Relaxed structures: Ga2TeSe

A uniaxial stress strained a sheet of Ga2TeSe along a shortest lattice vector. Positive strain is tensile. The atoms and the rest of the lattice relaxed, so that the only stress is the imposed one.

A sheet of Ga2TeSe, -1% uniaxial strain along a shortest lattice vector, relaxed in PBE (VASP):
4
Lattice="3.9415 0 0 -1.9708 3.4539 0 0 0 17.8977" pbc="T T F"
Te 1.971 1.148 6.486
Ga 0 2.309 7.834
Ga 0 2.304 10.302
Se 1.971 1.147 11.411

A sheet of Ga2TeSe, +1% uniaxial strain along a shortest lattice vector, relaxed in PBE (VASP):
4
Lattice="4.0212 0 0 -2.0106 3.4392 0 0 0 17.8977" pbc="T T F"
Te 2.011 1.15 6.5
Ga 0 2.286 7.833
Ga 0 2.292 10.303
Se 2.011 1.151 11.398

A sheet of Ga2TeSe, +2% uniaxial strain along a shortest lattice vector, relaxed in PBE (VASP):
4
Lattice="4.061 0 0 -2.0305 3.4317 0 0 0 17.8977" pbc="T T F"
Te 2.03 1.15 6.507
Ga 0 2.274 7.832
Ga 0 2.287 10.304
Se 2.03 1.153 11.39

A sheet of Ga2TeSe, +2% uniaxial strain along a shortest lattice vector, other dimensions held, relaxed in PBE (VASP):
4
Lattice="4.061 0 0 -2.0305 3.448 0 0 0 17.8977" pbc="T T F"
Te 2.03 1.155 6.511
Ga 0 2.289 7.832
Ga 0 2.296 10.304
Se 2.03 1.155 11.386
